Computed properties of Nb2Co5NiAl4 (I4/mmm)

This crystal was built from TaCo3Al2 (P4/mmm) by replacing 16.7% of the Co by Ni in an ordered pattern, then replacing Ta by Nb.

Method
r2SCAN: meta-GGA DFT (our DFT code), gave the structure
HSE06: hybrid DFT (our DFT code), relaxed for itself
PBEsol: plane-wave DFT (our DFT code), relaxed for itself
PET-OMat-S: machine-learned potential, relaxed for itself

Computing times, on virtual CPUs of a shared AMD EPYC server
Method | k-points | One run
r2SCAN (our DFT code) | 8×8×8 | 71 s on 1 CPU
PBEsol (our DFT code) | 8×8×8 | 47 s on 1 CPU
OFR2 (VASP) | 8×8×8 | not given
r2SCAN+rVV10 (our DFT code) | 8×8×8 | 44 s on 1 CPU
HSE06 (our DFT code) | 8×8×8 | 61 s on 12 CPUs
HSE12s (our DFT code) | 8×8×8 | 66 s on 12 CPUs
PET-OMat-S | n/a | under 1 s on 1 CPU
One run is the wall time to compute the 12-atom cell from scratch, at fixed geometry with those k-points, plus any analysis of its bands, orbitals and charges, which differs between methods.

The properties listed below are for a state with no moment on Co or Ni. HSE06 tends to make a metal's bands too wide and its moments too large, so a GGA is often nearer to measurement. The density of states is a broadened average over interpolated bands, and can be 20% or more from the value at the Fermi level itself.

Structure
data_Nb2Co5NiAl4
_symmetry_space_group_name_H-M 'I4/mmm'
_symmetry_Int_Tables_number 139
_cell_length_a 3.933
_cell_length_b 3.933
_cell_length_c 18.912
_cell_angle_alpha 90
_cell_angle_beta 90
_cell_angle_gamma 90
loop_
_atom_site_label
_atom_site_fract_x
_atom_site_fract_y
_atom_site_fract_z
Al1 0 0.5 0.0789
Ni1 0 0 0.5
Co1 0 0 0
Co2 0 0 0.3464
Co3 0 0 0.1528
Nb1 0 0.5 0.25

Properties
Property | r2SCAN | HSE06 | PBEsol | PET-OMat-S
Formation energy (eV/atom) | −0.389 | −0.285 | −0.473 | −0.448
Volume per atom (Å³) | 12.19 | 12.04 | 12.10 | 12.54
Bulk modulus (GPa) | 204 | n/a | 202 | 180
Density of states within 0.4 eV of E_F (states/eV per atom) | 0.51 | 0.29 | 0.59 | n/a
Shear modulus (GPa) | 114 | n/a | 107 | 88
Debye temperature from elasticity (K) | 567 | n/a | 548 | 502
Highest phonon at Γ (cm⁻¹) | n/a | n/a | 401 | 382

It has no band gap in r2SCAN, and the states at the Fermi level are mainly Co d and Nb d. It has none in HSE06 or HSE12s either.

Stability
At 0 K, PBEsol finds no imaginary vibration at the zone centre.